FeAsO4 (C2)

This crystal was built from FePO4 (I-4) by replacing P by As.

VASP relaxed the cell in PBEsol, with PBE PAW potentials (O, Fe, As), a 520 eV cutoff, Gaussian smearing of 0.02 eV. That geometry also served for the hybrid HSE06 (VASP). A copy was also relaxed with the machine-learned potential PET-OMat-S.

Computing times, on virtual CPUs of a shared Intel Xeon server
Method | k-points | One run
PBEsol (VASP) | 5×5×4 | not given
r2SCAN (GPAW) | 5×5×4 | 12 min on 8 CPUs
mBEEF (VASP) | 5×5×4 | not given
LC-ωPBE (VASP) | 3×3×2 | not given
HSE06 (VASP) | 3×3×2 | not given
HSE06+BSE (VASP) | 5×5×3 | not given
PET-OMat-S | n/a | under 1 s on 1 CPU
PBEsol+DMFT (w2dynamics) | 8×8×8 | not given
One run is the wall time to compute the 12-atom cell from scratch, at fixed geometry with those k-points, plus any analysis of its bands, orbitals and charges, which differs between methods. The time of a method with +BSE in its name includes its semilocal bands and screening, but not the run whose gap it borrows. DMFT's k-points and times are for primitive cells, which can have fewer atoms, and one run covers its bands and all the iterations of its loop.

The relaxed crystal lies within 0.1 Å of the higher symmetry I-4. In a test of crystals so near a higher symmetry, about one in twenty had stopped over 1 meV per atom short of its minimum. Bulk FeAsO4 was computed with one antiparallel order, which can lower its symmetry. At its relaxed geometry under PBEsol, the parallel order ends about 45 meV per magnetic atom higher, and no other order was tried.

data_FeAsO4
_symmetry_space_group_name_H-M 'C2'
_symmetry_Int_Tables_number 5
_cell_length_a 7.455
_cell_length_b 7.876
_cell_length_c 5.271
_cell_angle_alpha 90
_cell_angle_beta 134.86
_cell_angle_gamma 90
loop_
_atom_site_label
_atom_site_fract_x
_atom_site_fract_y
_atom_site_fract_z
O1 0.2653 0.8717 0.1368
O2 0.1301 0.1283 0.395
As1 0 0.2499 0.5
Fe1 0 0.9999 0

Fe has 4 O at 1.85 to 1.86 Å; As has 4 O at 1.71 Å.

Property | Method and value
Band gap (eV) | PBEsol gives 1.38, HSE06 gives 4.41
Formation energy (eV/atom) | PBEsol gives −1.206
Volume per atom (Å³) | PBEsol gives 18.28, PET-OMat-S gives 18.72
Bulk modulus (GPa) | PET-OMat-S gives 16

In PBEsol the gap is indirect; the valence edge is mainly O p and Fe d; the conduction edge is mainly Fe d. LC-ωPBE typically makes a semiconductor's gap 4.5 eV too wide. The hybrid LC-ωPBE in the program VASP disagrees on the band gap, giving 9.93 eV. Dynamical mean-field theory (PBEsol+DMFT in w2dynamics; U = 7.2 eV and J = 0.82 eV on Fe d; a static U of 2 eV on As p and 8 eV on O p) describes the paramagnet at 600 K. Such results depend on U and J, and a gap is typically 0.6 eV off. The paramagnet is an insulator, whose states are 46% Fe d just below the gap and 74% just above. It has a gap of about 4.6 eV and unscreened d moments of up to 4.7 μB. Excitons were added by the Bethe-Salpeter equation (HSE06+BSE, in VASP), on r2SCAN bands moved rigidly to the gap of HSE06. In tests, such excitons' binding energies lay 10 to 90% above those of published calculations. The ions are held still. In a polar crystal their screening weakens the real binding, at times severalfold if it is well under 1 eV. In a magnet the binding energy is rough, and excitons that flip a spin are left out. The equation's k-mesh and limited bands can put its refractive index 5% off, or 10% near the absorption edge. HSE06's gap is often 1 to 3 eV too narrow in a wide-gap crystal, and about 1 eV in a thin film, which puts the excitons too low by as much, and an index up to 15% too high. In HSE06+BSE, the lowest direct exciton's binding energy is 1.47 eV, the lowest bright exciton's energy is 3.29 eV and the mean refractive index at 589 nm is 1.81. The binding energy counts from the smallest direct gap, and that exciton is dark or weak.

At 0 K, PET-OMat-S finds no imaginary vibration in a supercell of 48 atoms.